Nb12SeS3 (Fm-3)

Nb12SeS3 was derived from Nb3Te (Pm-3n) by replacing Te by S, then replacing 25% of the S by Se in an ordered pattern.

The geometry is from r2SCAN (our DFT code, 500 eV cutoff) under symmetry constraints. Single-point runs followed with the hybrid HSE06 (our DFT code). Values from PBEsol (GPAW) follow a separate relaxation.

Computing times, on virtual CPUs of a shared AMD EPYC server
Method | k-points | One run
r2SCAN (our DFT code) | 7×7×7 | 86 s on 1 CPU
r2SCAN (GPAW) | 7×7×7 | not given
PBEsol (GPAW) | 7×7×7 | not given
MS-PBEl (VASP) | 7×7×7 | not given
HSE06 (our DFT code) | 7×7×7 | 82 s on 16 CPUs
PBEsol+DMFT (w2dynamics) | 6×6×6 | not given
One run is the wall time to compute the 16-atom cell from scratch, at fixed geometry with those k-points, plus any analysis of its bands, orbitals and charges, which differs between methods. DMFT's k-points and times are for primitive cells, which can have fewer atoms, and one run covers its bands and all the iterations of its loop.

A machine-learned potential finds that this structure, once disturbed, distorts and gains at least 7 meV per atom. The formation energy's elemental references include the S8 molecule. HSE06 tends to make a metal's bands too wide and its moments too large, so a GGA is often nearer to measurement. The density of states is a broadened average over interpolated bands, and can be 20% or more from the value at the Fermi level itself. The k-mesh alone can make changes of about 3% in the density of states, so its trend here is hardly resolved.

data_Nb12SeS3
_symmetry_space_group_name_H-M 'Fm-3'
_symmetry_Int_Tables_number 202
_cell_length_a 10.155
_cell_length_b 10.155
_cell_length_c 10.155
_cell_angle_alpha 90
_cell_angle_beta 90
_cell_angle_gamma 90
loop_
_atom_site_label
_atom_site_fract_x
_atom_site_fract_y
_atom_site_fract_z
Nb1 0 0.2518 0.1253
Se1 0 0 0
S1 0 0 0.5
S2 0.25 0.25 0.25

At 0 K, the machine-learned potential SevenNet-l3i5 finds no imaginary vibration at the zone centre.

Method | Formation energy (eV/atom) | Volume per atom (Å³) | Density of states within 0.4 eV of E_F (states/eV per atom)
r2SCAN | −0.237 | 16.36 | 0.53
HSE06 | n/a | n/a | 0.45
PBEsol | −0.279 | 15.82 | 0.56

It has no band gap in r2SCAN, and the states at the Fermi level are mainly Nb d. It has none in HSE06 either. The tight-binding model GFN1-xTB disagrees on the density of states within 0.4 eV of E_F, giving 2.43 states/eV per atom. Dynamical mean-field theory (PBEsol+DMFT in w2dynamics; U = 3 eV and J = 0.48 eV on Nb d; a static U of 3 eV on S p and 3 eV on Se p) describes the paramagnet at 600 K. Such results depend on U and J, and some true Mott insulators stay metals. The paramagnet is a Fermi liquid. It has a mass enhancement of 1.1 and no large unscreened d moment.